Relaxed structures from a DFT study of Si on O's site in HfO2 (Pca21)

They can include metastable forms and reference structures, such as a clean host or a free molecule. Learned potentials proposed many of the starting structures, and made any amorphous part.

A periodic cell (Hf32O63Si, charge +6), relaxed in r2SCAN:
96
Lattice="10.4923 0 0 5.2462 -10.0601 0 5.2462 0 -10.1175" pbc="T T T"
Hf 10.609 -8.927 -10.088
Hf 15.858 -8.94 -10.071
Hf 18.412 -6.219 -10.112
Hf 7.983 -1.197 -10.114
Hf 13.233 -1.155 -10.058
Hf 13.165 -6.159 -10.046
Hf 10.543 -3.795 -9.985
O 17.035 -5.196 -8.919
O 14.443 -4.795 -8.909
O 11.844 -0.171 -8.866
O 19.748 -9.907 -8.844
O 14.464 -9.833 -8.833
O 6.645 -0.176 -8.847
O 11.832 -5.216 -8.716
O 9.157 -4.83 -8.672
O 11.24 -7.897 -8.409
O 16.495 -7.832 -8.431
O 8.562 -7.264 -8.386
O 5.904 -2.811 -8.426
O 8.582 -2.188 -8.396
O 13.794 -7.161 -8.296
O 11.21 -2.807 -8.299
O 13.803 -2.168 -8.281
Hf 10.279 -6.304 -7.748
Hf 15.558 -6.17 -7.665
Hf 7.519 -3.76 -7.7
Hf 12.972 -8.868 -7.645
Hf 18.151 -8.909 -7.604
Hf 5.065 -1.161 -7.57
Hf 10.276 -1.163 -7.62
Hf 12.914 -3.785 -7.536
O 9.068 -9.874 -6.323
O 14.261 -9.825 -6.293
O 6.589 -5.218 -6.301
O 10.903 -5.019 -6.253
O 14.382 -4.816 -6.303
O 11.675 -0.253 -6.341
O 6.459 -0.037 -6.333
O 17.659 -7.997 -5.851
O 15.113 -7.311 -5.941
O 12.185 -7.227 -5.855
O 7.136 -2.771 -5.939
O 9.682 -2.154 -5.923
O 9.701 -7.147 -5.787
O 4.559 -2.158 -5.782
O 12.355 -2.864 -5.74
Hf 10.544 -9.02 -5.071
Hf 15.932 -8.985 -5.099
Hf 13.301 -1.211 -5.051
Hf 8.014 -1.147 -5.074
Si 10.98 -6.227 -4.964
Hf 5.541 -3.799 -5.017
Hf 13.771 -6.236 -4.927
Hf 10.582 -3.498 -4.817
Hf 7.78 -6.499 -4.7
O 9.705 -5.323 -4.108
O 12.156 -5.162 -4.118
O 14.54 -9.969 -3.776
O 9.285 -9.903 -3.779
O 11.893 -0.182 -3.779
O 6.666 -0.002 -3.817
O 11.151 -7.503 -3.696
O 6.887 -5.022 -3.683
O 14.794 -4.904 -3.664
O 6.168 -7.633 -3.56
O 8.841 -2.476 -3.542
O 6.126 -2.642 -3.346
O 3.408 -2.23 -3.293
O 14.022 -7.329 -3.242
O 8.645 -7.345 -3.092
O 11.338 -2.818 -3.117
Hf 7.647 -8.955 -2.462
Hf 12.993 -8.904 -2.505
Hf 13.045 -3.868 -2.497
Hf 5.055 -1.173 -2.481
Hf 10.32 -1.168 -2.486
Hf 5.2 -6.289 -2.286
Hf 7.667 -3.686 -2.345
Hf 10.314 -6.428 -2.162
O 11.663 -5.134 -1.368
O 9.033 -4.932 -1.369
O 14.274 -9.883 -1.259
O 6.452 -0.137 -1.269
O 9.029 -9.87 -1.246
O 1.151 -0.182 -1.238
O 12.062 -7.667 -1.083
O 6.386 -5.094 -1.126
O 3.777 -4.892 -1.147
O 6.896 -7.724 -0.925
O 9.593 -2.257 -0.864
O 4.474 -2.188 -0.769
O 4.355 -7.288 -0.691
O 1.879 -2.856 -0.718
O 7.025 -2.769 -0.669
O 9.576 -7.283 -0.542
Hf 10.594 -3.841 -0.082

A periodic cell (Hf32O63Si, charge +5, atomic moments summing to 0.6 μB), relaxed in r2SCAN:
96
Lattice="10.4923 0 0 5.2462 -10.0601 0 5.2462 0 -10.1175" pbc="T T T"
Hf 10.628 -8.884 -10.064
Hf 18.468 -6.213 -10.106
Hf 13.258 -1.119 -10.079
Hf 15.89 -8.932 -10.035
Hf 13.163 -6.183 -10.016
Hf 10.588 -3.811 -10.02
Hf 7.987 -1.065 -10.024
O 17.09 -5.205 -8.896
O 14.452 -4.799 -8.892
O 19.738 -9.88 -8.839
O 14.477 -9.813 -8.803
O 9.2 -4.824 -8.816
O 11.866 -0.164 -8.839
O 6.628 -0.125 -8.812
O 11.819 -5.183 -8.708
O 8.589 -2.173 -8.36
O 11.177 -7.833 -8.286
O 16.5 -7.848 -8.349
O 8.575 -7.198 -8.304
O 5.921 -2.864 -8.323
O 11.185 -2.813 -8.286
O 13.811 -2.172 -8.319
O 13.764 -7.112 -8.182
Hf 18.176 -8.875 -7.554
Hf 10.247 -6.155 -7.628
Hf 15.593 -6.154 -7.648
Hf 7.673 -3.856 -7.566
Hf 12.957 -3.799 -7.558
Hf 5.074 -1.204 -7.593
Hf 10.294 -1.129 -7.587
Hf 12.928 -8.81 -7.537
O 9.091 -9.875 -6.318
O 14.296 -9.815 -6.275
O 6.455 -5.234 -6.291
O 14.4 -4.764 -6.337
O 6.493 -0.209 -6.33
O 11.705 -0.181 -6.315
O 9.042 -4.856 -6.227
O 11.629 -5.31 -6.049
O 15.141 -7.282 -5.876
O 9.749 -2.102 -5.871
O 12.355 -2.866 -5.78
O 7.153 -2.811 -5.846
O 4.545 -2.148 -5.784
O 7.243 -7.905 -5.736
O 12.325 -7.75 -5.679
O 9.899 -7.232 -5.708
Hf 10.619 -9.148 -5.083
Hf 8.056 -1.178 -5.072
Hf 13.284 -1.188 -5.06
Hf 15.942 -8.948 -5.018
Hf 8.024 -6.245 -4.958
Hf 13.733 -6.197 -5.033
Hf 5.508 -3.788 -5.032
Hf 10.613 -3.613 -4.975
Si 11.19 -6.525 -4.837
O 10.201 -5.41 -3.961
O 14.553 -9.988 -3.753
O 9.286 -9.873 -3.756
O 11.92 -0.213 -3.764
O 6.681 -0.141 -3.782
O 6.92 -5.076 -3.72
O 14.698 -4.903 -3.74
O 11.189 -7.713 -3.521
O 8.824 -2.504 -3.499
O 3.415 -2.164 -3.351
O 6.001 -7.841 -3.296
O 13.929 -7.264 -3.261
O 6.043 -2.74 -3.267
O 11.382 -2.929 -3.222
O 8.604 -7.204 -3.119
Hf 7.666 -8.865 -2.486
Hf 12.995 -8.893 -2.534
Hf 10.367 -1.223 -2.5
Hf 5.064 -1.147 -2.493
Hf 5.132 -6.258 -2.383
Hf 7.653 -3.714 -2.344
Hf 13.156 -3.555 -2.165
Hf 10.358 -6.435 -2.091
O 11.727 -5.073 -1.373
O 14.289 -9.871 -1.261
O 9.048 -4.931 -1.344
O 9.075 -9.866 -1.215
O 3.822 -4.915 -1.183
O 1.163 -0.169 -1.232
O 6.45 -0.139 -1.245
O 6.401 -5.151 -1.141
O 12.103 -7.67 -1.011
O 4.287 -2.346 -0.924
O 9.611 -2.256 -0.841
O 7.046 -7.824 -0.734
O 4.404 -7.27 -0.704
O 6.998 -2.745 -0.676
O 1.769 -2.706 -0.618
O 9.626 -7.247 -0.435
Hf 10.591 -3.834 -0.002

A periodic cell (Hf32O63Si, charge +6), relaxed in r2SCAN:
96
Lattice="10.4923 0 0 5.2462 -10.0601 0 5.2462 0 -10.1175" pbc="T T T"
Hf 10.672 -3.888 -10.102
Hf 13.315 -1.266 -10.061
O 11.913 -5.231 -8.854
O 9.274 -5.008 -8.86
O 14.552 -4.793 -8.867
O 14.387 -9.89 -8.818
O 17.213 -5.293 -8.821
O 11.848 -0.236 -8.832
O 4.869 -0.033 -8.775
O 8.596 -2.273 -8.455
O 8.831 -7.899 -8.369
O 16.354 -7.811 -8.442
O 13.816 -7.104 -8.363
O 6.052 -2.908 -8.438
O 11.301 -7.956 -8.303
O 11.181 -2.892 -8.305
O 13.876 -2.181 -8.258
Hf 10.445 -6.085 -7.603
Hf 15.544 -6.124 -7.621
Hf 7.726 -3.907 -7.603
Hf 12.935 -3.841 -7.575
Hf 10.205 -1.255 -7.554
Si 10.028 -8.887 -7.476
Hf 17.721 -8.879 -7.467
Hf 5.167 -1.545 -7.34
Hf 13.207 -8.599 -7.219
O 8.849 -9.947 -6.643
O 11.31 -9.794 -6.619
O 11.706 -5.214 -6.308
O 6.451 -5.145 -6.303
O 9.078 -5.045 -6.343
O 14.347 -4.858 -6.305
O 14.147 -10.053 -6.182
O 9.852 -7.606 -6.217
O 11.472 -0.17 -6.201
O 14.824 -7.458 -6.056
O 6.909 -2.575 -6.06
O 9.624 -2.391 -5.866
O 17.471 -7.797 -5.772
O 12.344 -2.835 -5.804
O 12.354 -7.775 -5.588
O 4.413 -2.224 -5.635
Hf 7.988 -6.204 -5.032
Hf 13.339 -6.147 -4.979
Hf 5.421 -3.882 -5.008
Hf 10.684 -3.877 -5.01
Hf 13.197 -1.184 -5.028
Hf 15.798 -8.866 -4.852
Hf 8.077 -1.35 -4.871
Hf 10.673 -8.687 -4.676
O 9.315 -9.974 -3.893
O 6.705 -0.12 -3.885
O 6.703 -5.233 -3.785
O 11.941 -5.238 -3.775
O 9.276 -4.903 -3.797
O 14.584 -4.857 -3.765
O 11.957 -0.168 -3.685
O 14.594 -9.992 -3.639
O 8.912 -7.436 -3.603
O 14.03 -7.332 -3.382
O 6.131 -2.8 -3.374
O 11.25 -2.863 -3.285
O 6.107 -7.838 -3.23
O 8.7 -2.265 -3.194
O 3.359 -2.185 -3.23
O 11.381 -7.841 -3.039
Hf 5.142 -1.204 -2.602
Hf 7.804 -8.893 -2.529
Hf 5.124 -6.19 -2.5
Hf 10.365 -6.162 -2.479
Hf 7.745 -3.893 -2.472
Hf 12.993 -3.847 -2.523
Hf 13.065 -8.939 -2.44
Hf 10.435 -1.248 -2.392
O 9.19 -9.9 -1.324
O 6.485 -5.2 -1.256
O 3.85 -4.857 -1.259
O 9.136 -4.873 -1.275
O 6.537 -0.25 -1.308
O 11.765 -5.269 -1.247
O 14.397 -9.885 -1.109
O 1.333 -0.214 -1.09
O 7.177 -7.841 -0.804
O 9.744 -7.259 -0.819
O 4.51 -7.195 -0.792
O 1.912 -2.859 -0.794
O 4.591 -2.222 -0.818
O 12.439 -7.945 -0.678
O 7.182 -2.881 -0.687
O 9.776 -2.238 -0.705
Hf 10.669 -8.929 -0.069
Hf 5.465 -8.8 -0.15
Hf 13.258 -6.222 -0.069
Hf 2.971 -1.281 -0.106
Hf 8.079 -6.199 -0.009
Hf 10.706 -3.884 -0.029

A periodic cell (Hf32O63Si, charge +4), relaxed in r2SCAN:
96
Lattice="10.4923 0 0 5.2462 -10.0601 0 5.2462 0 -10.1175" pbc="T T T"
Hf 8.078 -1.147 -10.116
O 11.888 -5.222 -8.866
O 9.254 -4.867 -8.876
O 14.522 -4.8 -8.869
O 11.888 -0.204 -8.877
O 6.775 -0.056 -8.883
O 14.588 -9.863 -8.835
O 17.181 -5.25 -8.841
O 20.004 -9.758 -8.749
O 16.302 -7.778 -8.436
O 5.995 -2.882 -8.387
O 8.586 -2.208 -8.378
O 13.698 -7.15 -8.302
O 11.189 -2.871 -8.331
O 13.84 -2.111 -8.316
O 8.655 -7.424 -8.183
Hf 15.522 -6.111 -7.584
Hf 10.393 -5.991 -7.619
Hf 7.701 -3.86 -7.61
Hf 12.944 -3.811 -7.6
Hf 5.101 -1.326 -7.586
Hf 10.244 -1.229 -7.575
Hf 12.984 -8.85 -7.497
Hf 17.734 -8.839 -7.535
Si 9.965 -8.587 -7.471
O 11.141 -9.661 -6.62
O 8.803 -9.711 -6.477
O 14.073 -10.002 -6.273
O 11.721 -5.163 -6.318
O 6.434 -5.131 -6.326
O 9.093 -4.901 -6.344
O 14.322 -4.775 -6.316
O 11.444 -0.084 -6.289
O 9.837 -7.39 -6.076
O 14.977 -7.226 -5.874
O 7.066 -2.683 -5.934
O 17.506 -7.774 -5.778
O 12.392 -2.772 -5.838
O 9.755 -2.253 -5.782
O 4.537 -2.082 -5.805
O 12.418 -7.822 -5.683
Hf 8.011 -6.177 -5.076
Hf 5.403 -3.814 -5.058
Hf 13.267 -1.122 -5.09
Hf 13.335 -6.177 -5.033
Hf 10.716 -3.841 -5.015
Hf 15.823 -8.8 -4.917
Hf 8.108 -1.312 -4.898
Hf 10.675 -8.68 -4.717
O 6.708 -0.11 -3.917
O 9.325 -9.933 -3.828
O 6.703 -5.229 -3.81
O 11.952 -5.215 -3.78
O 9.296 -4.862 -3.81
O 14.596 -4.846 -3.78
O 11.969 -0.148 -3.806
O 14.595 -9.939 -3.711
O 8.84 -7.366 -3.539
O 13.962 -7.273 -3.298
O 11.258 -2.864 -3.259
O 6.07 -2.812 -3.335
O 3.382 -2.206 -3.342
O 6.061 -7.854 -3.205
O 8.666 -2.227 -3.178
O 11.353 -7.822 -3.062
Hf 7.781 -8.89 -2.563
Hf 5.103 -1.214 -2.559
Hf 13.05 -8.909 -2.483
Hf 5.112 -6.189 -2.495
Hf 10.364 -6.13 -2.488
Hf 7.725 -3.897 -2.512
Hf 13.014 -3.84 -2.521
Hf 10.413 -1.223 -2.474
O 9.134 -9.872 -1.294
O 6.494 -5.194 -1.269
O 11.768 -5.246 -1.251
O 3.858 -4.871 -1.265
O 9.131 -4.836 -1.28
O 1.305 -0.202 -1.305
O 6.519 -0.222 -1.336
O 14.405 -9.875 -1.194
O 7.192 -7.864 -0.755
O 9.759 -7.212 -0.79
O 1.934 -2.837 -0.759
O 4.55 -2.193 -0.801
O 12.47 -7.943 -0.66
O 4.58 -7.2 -0.677
O 7.179 -2.852 -0.723
O 9.815 -2.162 -0.677
Hf 5.506 -8.921 -0.125
Hf 10.652 -8.912 -0.088
Hf 8.061 -6.195 -0.002
Hf 13.293 -6.231 -0.016
Hf 10.712 -3.867 -0.031
Hf 5.415 -3.837 -0.024
Hf 8.032 -1.197 -0.013

A periodic cell (Hf32O63Si, charge +3, atomic moments summing to 0.6 μB), relaxed in r2SCAN:
96
Lattice="10.4923 0 0 5.2462 -10.0601 0 5.2462 0 -10.1175" pbc="T T T"
Hf 8.039 -1.164 -10.115
O 14.525 -9.879 -8.853
O 17.136 -5.252 -8.852
O 11.894 -5.195 -8.867
O 9.209 -4.796 -8.898
O 14.505 -4.809 -8.857
O 11.859 -0.219 -8.874
O 6.648 -0.06 -8.882
O 19.886 -9.608 -8.754
O 16.352 -7.855 -8.341
O 13.691 -7.198 -8.289
O 5.948 -2.852 -8.328
O 11.181 -2.893 -8.305
O 8.536 -2.151 -8.293
O 13.828 -2.05 -8.3
O 8.656 -7.309 -8.131
Hf 17.858 -8.903 -7.557
Si 10.003 -8.358 -7.55
Hf 15.506 -6.159 -7.57
Hf 10.373 -5.84 -7.593
Hf 7.654 -3.848 -7.591
Hf 12.981 -3.779 -7.582
Hf 5.145 -1.198 -7.572
Hf 10.278 -1.212 -7.59
Hf 12.974 -8.926 -7.494
O 9.102 -9.69 -6.408
O 14.338 -9.881 -6.302
O 6.438 -5.218 -6.345
O 11.743 -5.142 -6.299
O 9.091 -4.823 -6.334
O 14.326 -4.807 -6.322
O 6.55 -0.336 -6.26
O 11.658 -0.181 -6.317
O 9.867 -7.276 -6.002
O 7.098 -7.871 -5.761
O 15.025 -7.19 -5.78
O 7.173 -2.91 -5.76
O 12.423 -2.806 -5.786
O 9.791 -2.18 -5.773
O 4.549 -2.119 -5.806
O 12.47 -7.914 -5.718
Hf 8.022 -6.201 -5.08
Hf 5.417 -3.845 -5.052
Hf 10.788 -8.942 -4.998
Hf 15.861 -8.875 -4.991
Hf 13.31 -6.192 -5.025
Hf 10.691 -3.812 -5
Hf 8.061 -1.223 -5.03
Hf 13.299 -1.155 -5.048
O 9.317 -9.895 -3.829
O 14.533 -9.899 -3.756
O 6.67 -5.25 -3.821
O 11.922 -5.21 -3.784
O 9.29 -4.867 -3.822
O 14.548 -4.851 -3.795
O 6.696 -0.197 -3.762
O 11.928 -0.176 -3.817
O 8.622 -7.238 -3.358
O 3.342 -2.179 -3.289
O 5.951 -7.918 -3.184
O 11.232 -7.881 -3.24
O 13.847 -7.211 -3.232
O 5.963 -2.875 -3.249
O 11.222 -2.863 -3.231
O 8.602 -2.212 -3.23
Hf 7.742 -8.894 -2.572
Hf 7.709 -3.891 -2.553
Hf 12.956 -8.881 -2.498
Hf 5.084 -6.202 -2.524
Hf 10.33 -6.2 -2.536
Hf 12.975 -3.852 -2.526
Hf 5.091 -1.189 -2.536
Hf 10.326 -1.209 -2.526
O 9.082 -9.872 -1.285
O 6.471 -5.215 -1.276
O 11.732 -5.244 -1.268
O 3.846 -4.85 -1.278
O 9.1 -4.835 -1.283
O 1.253 -0.233 -1.316
O 6.459 -0.194 -1.27
O 14.345 -9.881 -1.228
O 9.759 -7.207 -0.752
O 7.154 -7.882 -0.732
O 12.407 -7.903 -0.675
O 4.528 -7.191 -0.685
O 1.922 -2.869 -0.712
O 7.157 -2.852 -0.733
O 4.527 -2.165 -0.732
O 9.787 -2.156 -0.686
Hf 5.45 -8.921 -0.199
Hf 10.612 -8.909 -0.049
Hf 8.04 -6.198 -0.009
Hf 13.259 -6.183 -0.043
Hf 10.674 -3.869 -0.026
Hf 5.411 -3.837 -0.049
Hf 8.004 -1.213 -0.027

A periodic cell (Hf32O63Si, charge +2), relaxed in r2SCAN:
96
Lattice="10.4923 0 0 5.2462 -10.0601 0 5.2462 0 -10.1175" pbc="T T T"
Hf 8.031 -1.169 -10.111
O 14.533 -9.892 -8.853
O 11.892 -5.184 -8.876
O 17.127 -5.246 -8.853
O 9.185 -4.754 -8.919
O 14.506 -4.834 -8.859
O 11.894 -0.214 -8.87
O 6.629 -0.06 -8.901
O 19.873 -9.57 -8.746
O 16.399 -7.874 -8.331
O 13.708 -7.231 -8.304
O 11.173 -2.896 -8.312
O 5.928 -2.83 -8.31
O 8.521 -2.14 -8.278
O 13.823 -2.073 -8.335
O 8.664 -7.273 -8.169
Si 10.197 -8.286 -7.656
Hf 15.509 -6.194 -7.581
Hf 10.339 -5.791 -7.612
Hf 7.62 -3.826 -7.59
Hf 12.988 -3.789 -7.593
Hf 10.285 -1.207 -7.588
Hf 12.946 -8.95 -7.492
Hf 17.96 -8.924 -7.531
Hf 5.1 -1.127 -7.531
O 8.96 -9.945 -6.302
O 14.321 -9.898 -6.304
O 6.428 -5.248 -6.348
O 11.727 -5.163 -6.302
O 14.306 -4.85 -6.333
O 9.07 -4.81 -6.331
O 11.615 -0.177 -6.324
O 6.575 -0.439 -6.238
O 9.855 -7.276 -6.053
O 7.115 -7.891 -5.751
O 15.017 -7.216 -5.789
O 12.402 -2.838 -5.811
O 4.538 -2.204 -5.797
O 9.793 -2.193 -5.77
O 12.453 -7.947 -5.729
O 7.185 -2.962 -5.721
Hf 10.724 -9.003 -5.116
Hf 8.022 -6.207 -5.09
Hf 5.406 -3.877 -5.055
Hf 15.853 -8.898 -5.009
Hf 13.288 -6.221 -5.04
Hf 10.68 -3.834 -5.007
Hf 8.061 -1.251 -5.024
Hf 13.269 -1.212 -5.019
O 9.303 -9.908 -3.806
O 14.516 -9.915 -3.769
O 6.666 -5.281 -3.821
O 11.915 -5.226 -3.786
O 9.289 -4.884 -3.821
O 14.532 -4.874 -3.802
O 6.664 -0.221 -3.776
O 11.906 -0.195 -3.818
O 8.61 -7.247 -3.36
O 11.211 -7.893 -3.297
O 13.839 -7.232 -3.254
O 5.939 -7.939 -3.188
O 5.951 -2.903 -3.237
O 11.223 -2.865 -3.248
O 3.344 -2.204 -3.246
O 8.597 -2.231 -3.217
Hf 7.745 -8.914 -2.587
Hf 7.699 -3.916 -2.556
Hf 12.915 -8.892 -2.537
Hf 5.075 -6.22 -2.535
Hf 10.33 -6.233 -2.545
Hf 12.959 -3.876 -2.518
Hf 5.084 -1.195 -2.54
Hf 10.317 -1.213 -2.533
O 9.078 -9.876 -1.273
O 6.458 -5.227 -1.281
O 11.711 -5.245 -1.266
O 3.835 -4.865 -1.284
O 9.084 -4.851 -1.278
O 1.253 -0.249 -1.327
O 6.45 -0.199 -1.27
O 14.33 -9.887 -1.246
O 7.147 -7.888 -0.757
O 12.39 -7.894 -0.719
O 4.514 -7.194 -0.709
O 9.755 -7.222 -0.748
O 1.918 -2.88 -0.704
O 7.153 -2.858 -0.744
O 4.525 -2.163 -0.716
O 9.786 -2.163 -0.7
Hf 5.439 -8.919 -0.233
Hf 5.409 -3.838 -0.061
Hf 10.629 -8.914 -0.025
Hf 8.033 -6.215 -0.007
Hf 13.251 -6.197 -0.033
Hf 10.662 -3.865 -0.007
Hf 8.003 -1.22 -0.041

A periodic cell (Hf32O63Si, charge +2), relaxed in r2SCAN:
96
Lattice="10.4923 0 0 5.2462 -10.0601 0 5.2462 0 -10.1175" pbc="T T T"
Hf 8.048 -1.156 -10.104
O 11.874 -5.173 -8.896
O 17.105 -5.196 -8.867
O 14.494 -4.811 -8.865
O 9.187 -4.663 -8.929
O 11.964 -0.148 -8.869
O 6.654 -0.041 -8.902
O 14.572 -9.88 -8.843
O 9.441 -9.445 -8.652
O 11.217 -2.843 -8.352
O 16.399 -7.854 -8.326
O 13.712 -7.216 -8.303
O 8.548 -7.095 -8.269
O 5.95 -2.806 -8.31
O 8.538 -2.102 -8.257
O 13.852 -2.048 -8.333
Hf 10.288 -5.806 -7.67
Si 10.381 -8.314 -7.613
Hf 15.519 -6.172 -7.588
Hf 7.635 -3.801 -7.593
Hf 12.984 -3.784 -7.604
Hf 10.336 -1.182 -7.582
Hf 13.008 -8.955 -7.475
Hf 18.031 -8.83 -7.542
Hf 5.125 -1.126 -7.514
O 6.434 -5.23 -6.354
O 9.018 -9.927 -6.297
O 14.373 -9.894 -6.278
O 11.712 -5.178 -6.337
O 9.08 -4.827 -6.331
O 14.31 -4.837 -6.339
O 11.67 -0.149 -6.332
O 9.848 -7.371 -6.173
O 6.625 -0.461 -6.227
O 15.036 -7.207 -5.795
O 12.423 -2.835 -5.821
O 4.564 -2.192 -5.793
O 9.822 -2.197 -5.784
O 12.489 -7.955 -5.697
O 7.14 -7.868 -5.748
O 7.215 -2.969 -5.7
Hf 10.778 -9.031 -5.088
Hf 8.01 -6.177 -5.083
Hf 5.414 -3.868 -5.055
Hf 15.885 -8.89 -5.011
Hf 13.303 -6.213 -5.047
Hf 10.703 -3.845 -5.027
Hf 8.103 -1.256 -5.016
Hf 13.286 -1.191 -5.037
O 9.327 -9.904 -3.8
O 6.673 -5.27 -3.828
O 11.93 -5.219 -3.8
O 9.305 -4.878 -3.828
O 14.543 -4.866 -3.809
O 6.694 -0.224 -3.764
O 11.934 -0.18 -3.819
O 14.548 -9.907 -3.745
O 8.632 -7.237 -3.377
O 11.226 -7.891 -3.297
O 13.852 -7.223 -3.252
O 11.235 -2.854 -3.263
O 3.357 -2.194 -3.258
O 5.96 -7.923 -3.188
O 5.96 -2.899 -3.233
O 8.618 -2.221 -3.208
Hf 7.765 -8.9 -2.586
Hf 7.715 -3.908 -2.564
Hf 12.94 -8.881 -2.524
Hf 5.078 -6.212 -2.535
Hf 10.347 -6.225 -2.542
Hf 12.969 -3.863 -2.522
Hf 5.094 -1.191 -2.531
Hf 10.344 -1.209 -2.519
O 9.088 -9.858 -1.264
O 6.473 -5.217 -1.297
O 11.708 -5.21 -1.28
O 3.851 -4.844 -1.29
O 9.093 -4.839 -1.285
O 1.262 -0.221 -1.324
O 6.46 -0.191 -1.264
O 14.34 -9.864 -1.198
O 7.16 -7.87 -0.758
O 7.166 -2.853 -0.764
O 12.392 -7.867 -0.737
O 4.533 -7.17 -0.704
O 9.764 -7.205 -0.748
O 1.924 -2.852 -0.713
O 4.535 -2.145 -0.717
O 9.796 -2.144 -0.694
Hf 5.458 -8.888 -0.222
Hf 5.416 -3.826 -0.082
Hf 10.654 -8.893 -0.02
Hf 8.038 -6.196 -0.013
Hf 13.253 -6.183 -0.016
Hf 10.671 -3.852 -0.011
Hf 7.998 -1.227 -0.041

A periodic cell (Hf32O63Si), relaxed in r2SCAN:
96
Lattice="10.4923 0 0 5.2462 -10.0601 0 5.2462 0 -10.1175" pbc="T T T"
Hf 13.261 -6.239 -10.087
Hf 15.902 -3.86 -10.109
O 19.679 -9.885 -8.958
O 14.517 -9.874 -8.874
O 9.202 -4.775 -8.892
O 6.657 -0.235 -8.925
O 11.847 -0.239 -8.878
O 17.159 -5.266 -8.832
O 11.936 -5.144 -8.821
O 14.541 -4.862 -8.838
O 16.476 -7.88 -8.316
O 13.759 -7.238 -8.279
O 5.921 -2.851 -8.3
O 11.168 -2.898 -8.263
O 8.559 -2.152 -8.282
O 13.821 -2.146 -8.335
O 8.804 -7.331 -8.188
Si 10.501 -8.039 -8.02
Hf 18.102 -8.961 -7.586
Hf 15.551 -6.208 -7.571
Hf 7.623 -3.815 -7.587
Hf 13.014 -3.793 -7.557
Hf 10.299 -1.186 -7.597
Hf 5.089 -1.076 -7.619
Hf 12.932 -8.97 -7.545
Hf 10.365 -5.722 -7.472
O 14.339 -9.873 -6.353
O 11.685 -0.177 -6.355
O 9.039 -9.907 -6.34
O 6.435 -5.219 -6.326
O 14.333 -4.844 -6.314
O 9.023 -4.718 -6.252
O 6.545 -0.341 -6.298
O 11.772 -5.116 -6.219
O 7.175 -7.891 -5.783
O 15.052 -7.189 -5.763
O 12.407 -2.811 -5.768
O 4.536 -2.179 -5.81
O 12.504 -7.953 -5.685
O 7.161 -2.888 -5.744
O 9.808 -2.132 -5.735
O 9.816 -7.023 -5.581
Hf 10.679 -8.825 -5.179
Hf 15.906 -8.887 -5.062
Hf 5.417 -3.838 -5.054
Hf 8.03 -1.184 -5.052
Hf 8.038 -6.197 -5.033
Hf 13.299 -6.202 -5.026
Hf 10.668 -3.788 -4.958
Hf 13.307 -1.174 -5.047
O 14.512 -9.869 -3.834
O 9.292 -9.841 -3.837
O 6.653 -5.22 -3.775
O 14.534 -4.836 -3.79
O 6.643 -0.179 -3.806
O 11.894 -0.188 -3.846
O 11.919 -5.206 -3.748
O 9.281 -4.813 -3.743
O 5.945 -7.919 -3.24
O 11.193 -7.879 -3.243
O 8.543 -7.172 -3.195
O 13.831 -7.191 -3.242
O 5.955 -2.855 -3.237
O 11.224 -2.854 -3.207
O 3.34 -2.162 -3.242
O 8.576 -2.191 -3.242
Hf 7.733 -8.908 -2.58
Hf 12.913 -8.871 -2.57
Hf 10.303 -1.177 -2.572
Hf 5.09 -1.143 -2.569
Hf 5.086 -6.206 -2.54
Hf 10.311 -6.21 -2.522
Hf 7.698 -3.875 -2.514
Hf 12.968 -3.857 -2.504
O 14.313 -9.914 -1.353
O 1.287 -0.295 -1.358
O 9.106 -9.863 -1.292
O 3.842 -4.859 -1.274
O 6.461 -0.185 -1.284
O 6.446 -5.24 -1.239
O 11.713 -5.242 -1.242
O 9.065 -4.854 -1.229
O 7.153 -7.92 -0.759
O 4.499 -7.22 -0.78
O 12.415 -7.899 -0.701
O 9.774 -7.202 -0.69
O 1.941 -2.906 -0.676
O 7.157 -2.874 -0.711
O 4.556 -2.168 -0.733
O 9.791 -2.179 -0.736
Hf 5.413 -8.949 -0.247
Hf 10.652 -8.899 -0.016
Hf 13.29 -6.189 -0.03
Hf 5.425 -3.834 -0.016
Hf 2.806 -1.18 -0.027
Hf 8.033 -1.174 -0.039
